Crystal record: Nb2W5C7 (P-6m2)

The starting structure is that of WC (P-6m2), with 2/7 of the W replaced by Nb in one ordered arrangement.

Method
Our DFT code relaxed the cell in r2SCAN, with our DFT code's soft PAW datasets, plane waves to 500 eV, Gaussian smearing of 0.1 eV. A copy was also relaxed with PBEsol (our DFT code), the machine-learned potential MACE-MPA-0 and the hybrid HSE06 (our DFT code).

Computing times, on virtual CPUs of a shared AMD EPYC server
Method | k-points | One run
r2SCAN (our DFT code) | 12×12×2 | 87 s on 1 CPU
r2SCAN (VASP) | 12×12×2 | not given
PBEsol (our DFT code) | 12×12×2 | 46 s on 1 CPU
r2SCAN+SOC (our DFT code) | 12×12×2 | 87 s on 2 CPUs
HSE06 (our DFT code) | 11×11×2 | 60 s on 6 CPUs
MACE-MPA-0 | n/a | under 1 s on 1 CPU
One run is the wall time to compute the 14-atom cell from scratch, at fixed geometry with those k-points, plus any analysis of its bands, orbitals and charges, which differs between methods.

The formation energy's elemental references include diamond-cubic C. HSE06 tends to make a metal's bands too wide and its moments too large, so a GGA is often nearer to measurement. The density of states is a broadened average over interpolated bands, and can be 20% or more from the value at the Fermi level itself.

Structure
The crystal is hexagonal (P-6m2). Its primitive cell in POSCAR format:
Nb2W5C7
1.0
2.9461 0 0
-1.473 2.5514 0
0 0 19.9623
C Nb W
7 2 5
Direct
0.6667 0.3333 0.7902
0.6667 0.3333 0.9297
0.6667 0.3333 0.0703
0.6667 0.3333 0.2098
0.6667 0.3333 0.3609
0.6667 0.3333 0.5
0.6667 0.3333 0.6391
0 0 0.7145
0 0 0.2855
0 0 0.8581
0 0 0
0 0 0.1419
0 0 0.4291
0 0 0.5709

Stability
At 0 K, PBEsol finds no imaginary vibration at the zone centre.

Properties
Formation energy (eV/atom): r2SCAN gives −0.238, PBEsol gives −0.239, MACE-MPA-0 gives −0.140, HSE06 gives −0.209
Bulk modulus (GPa): PBEsol gives 368, MACE-MPA-0 gives 434
Density of states within 0.4 eV of E_F (states/eV per atom): r2SCAN gives 0.33, PBEsol gives 0.35, HSE06 gives 0.26
Shear modulus (GPa): PBEsol gives 232, MACE-MPA-0 gives 195